Relaxed structures: Ga5PAs4

In Ga5PAs4, every Ga atom was replaced by Al or In. Each began in the structure of Ga5PAs4, and the atoms and the lattice relaxed within its symmetry.

Al5PAs4 (R3m), relaxed in r2SCAN (VASP):
{"group": "R3m", "cell": {"a": 3.985, "c": 48.8}, "sites": [["Al", "3a", 0, 0, 0.2007], ["Al", "3a", 0, 0, 0.3993], ["Al", "3a", 0, 0, 0.6015], ["Al", "3a", 0, 0, 0.8], ["Al", "3a", 0, 0, 0.9985], ["As", "3a", 0, 0, 0.0489], ["As", "3a", 0, 0, 0.251], ["As", "3a", 0, 0, 0.4496], ["As", "3a", 0, 0, 0.8503], ["P", "3a", 0, 0, 0.6501]]}
